Relaxed structures: Al4B2N2As3P

Hydrostatic pressure was applied to Al4B2N2As3P. The atoms and the lattice relaxed at each pressure.

Al4B2N2As3P (P1), relaxed in WC (GPAW):
12
Lattice="5.7053 -1.7294 0.0117 -2.065 3.4591 4.5154 -2.0652 -3.4589 4.5152" pbc="T T T"
P 2.67 -1.729 2.846
Al 0.349 -1.733 3.313
Al 0.285 1.734 3.296
N -0.179 -3.464 4.174
N -0.205 0.005 4.156
B -1.727 0 4.409
B -1.682 -3.458 4.47
As -2.417 -1.729 5.452
As -2.415 1.73 5.467
Al 0.875 -3.505 5.784
Al 0.855 0.046 5.776
As 0.598 -1.73 7.346

Al4B2N2As3P (P1), at 5 GPa, relaxed in HSE06 (VASP):
12
Lattice="5.629 -1.7027 0.0117 -2.0374 3.4056 4.4537 -2.0376 -3.406 4.4539" pbc="T T T"
P 2.631 -1.702 2.805
Al 0.341 -1.707 3.268
Al 0.282 1.707 3.252
N -0.166 -3.41 4.114
N -0.19 0.004 4.097
B -1.668 -3.405 4.408
B -1.711 0 4.352
As -2.387 -1.702 5.383
As -2.384 1.702 5.398
Al 0.864 -3.45 5.702
Al 0.846 0.043 5.694
As 0.588 -1.703 7.245

Al4B2N2As3P (P1), at 5 GPa, relaxed in PBEsol (VASP):
12
Lattice="5.637 -1.7037 0.0157 -2.037 3.4078 4.4542 -2.0372 -3.4076 4.4539" pbc="T T T"
P 2.638 -1.704 2.817
Al 0.347 -1.707 3.275
Al 0.282 1.708 3.255
N -0.167 -3.411 4.11
N -0.192 0.004 4.093
B -1.664 -3.407 4.409
B -1.707 0 4.351
As -2.384 -1.702 5.382
As -2.381 1.703 5.4
Al 0.868 -3.456 5.701
Al 0.85 0.048 5.693
As 0.594 -1.705 7.252

Al4B2N2As3P (P1), at 5 GPa, relaxed in r2SCAN (VASP):
12
Lattice="5.6413 -1.7077 0.0136 -2.0403 3.4155 4.4601 -2.0404 -3.4155 4.46" pbc="T T T"
P 2.635 -1.708 2.804
Al 0.346 -1.711 3.273
Al 0.286 1.711 3.257
N -0.162 -3.42 4.12
N -0.186 0.004 4.103
B -1.672 -3.415 4.414
B -1.714 0 4.358
As -2.393 -1.707 5.397
As -2.39 1.708 5.412
Al 0.869 -3.46 5.713
Al 0.852 0.044 5.705
As 0.589 -1.708 7.249

Al4B2N2As3P (P1), at 10 GPa, relaxed in HSE06 (VASP):
12
Lattice="5.5739 -1.6836 0.0159 -2.014 3.3672 4.4058 -2.0142 -3.3677 4.4062" pbc="T T T"
P 2.607 -1.683 2.783
Al 0.341 -1.687 3.236
Al 0.28 1.687 3.218
N -0.182 0.003 4.049
N -0.157 -3.371 4.066
B -1.693 0 4.306
B -1.651 -3.367 4.362
As -2.36 -1.683 5.328
As -2.356 1.682 5.344
Al 0.86 -3.413 5.641
Al 0.843 0.044 5.632
As 0.588 -1.684 7.174

Al4B2N2As3P (P1), at 10 GPa, relaxed in PBEsol (VASP):
12
Lattice="5.5794 -1.6831 0.0202 -2.0125 3.3669 4.4048 -2.0128 -3.3666 4.4044" pbc="T T T"
P 2.614 -1.683 2.796
Al 0.346 -1.686 3.242
Al 0.28 1.687 3.219
N -0.183 0.004 4.044
N -0.159 -3.369 4.059
B -1.688 0.001 4.305
B -1.646 -3.366 4.361
As -2.357 -1.681 5.325
As -2.352 1.683 5.345
Al 0.863 -3.417 5.636
Al 0.848 0.049 5.629
As 0.593 -1.685 7.178

Al4B2N2As3P (P1), at 10 GPa, relaxed in r2SCAN (VASP):
12
Lattice="5.5852 -1.688 0.0175 -2.0168 3.3762 4.4115 -2.017 -3.3762 4.4114" pbc="T T T"
P 2.611 -1.688 2.782
Al 0.345 -1.691 3.24
Al 0.284 1.692 3.222
N -0.154 -3.38 4.07
N -0.178 0.004 4.054
B -1.697 0 4.311
B -1.655 -3.376 4.367
As -2.366 -1.687 5.341
As -2.362 1.687 5.357
Al 0.864 -3.421 5.65
Al 0.849 0.045 5.642
As 0.588 -1.689 7.177

Al4B2N2As3P (P1), at 15 GPa, relaxed in HSE06 (VASP):
12
Lattice="5.5245 -1.6665 0.0204 -1.9923 3.3336 4.3625 -1.9928 -3.3343 4.3628" pbc="T T T"
P 2.586 -1.666 2.765
Al 0.34 -1.67 3.208
Al 0.279 1.67 3.187
N -0.15 -3.337 4.022
N -0.174 0.003 4.006
B -1.635 -3.334 4.319
B -1.676 0 4.265
As -2.335 -1.666 5.277
As -2.331 1.665 5.296
Al 0.856 -3.381 5.585
Al 0.841 0.046 5.577
As 0.588 -1.668 7.108

Al4B2N2As3P (P1), at 15 GPa, relaxed in PBEsol (VASP):
12
Lattice="5.5297 -1.6626 0.0191 -1.9976 3.3179 4.3736 -1.9938 -3.3199 4.3769" pbc="T T T"
P 2.59 -1.662 2.791
Al 0.342 -1.663 3.22
Al 0.274 1.66 3.193
N -0.155 -3.323 4.026
N -0.181 0.001 4.014
B -1.633 -3.32 4.33
B -1.676 0 4.278
As -2.338 -1.659 5.294
As -2.332 1.658 5.315
Al 0.855 -3.379 5.591
Al 0.841 0.051 5.584
As 0.587 -1.665 7.134

Al4B2N2As3P (P1), at 15 GPa, relaxed in r2SCAN (VASP):
12
Lattice="5.5356 -1.6709 0.0217 -1.9956 3.3415 4.3682 -1.9954 -3.3416 4.3682" pbc="T T T"
P 2.591 -1.671 2.762
Al 0.345 -1.674 3.211
Al 0.283 1.674 3.192
N -0.147 -3.344 4.027
N -0.17 0.003 4.011
B -1.639 -3.341 4.325
B -1.68 0 4.269
As -2.341 -1.669 5.291
As -2.336 1.669 5.308
Al 0.86 -3.387 5.594
Al 0.846 0.045 5.586
As 0.588 -1.671 7.113

Al4B2N2As3P (P1), at 15 GPa, relaxed in WC (GPAW):
12
Lattice="5.532 -1.6671 0.0263 -1.9902 3.3353 4.3632 -1.9908 -3.3351 4.3628" pbc="T T T"
P 2.596 -1.668 2.779
Al 0.349 -1.67 3.211
Al 0.281 1.671 3.187
N -0.153 -3.337 4.018
N -0.177 0.003 4.004
B -1.63 -3.334 4.321
B -1.67 0.002 4.266
As -2.332 -1.664 5.277
As -2.326 1.667 5.299
Al 0.862 -3.386 5.585
Al 0.848 0.049 5.578
As 0.597 -1.67 7.119
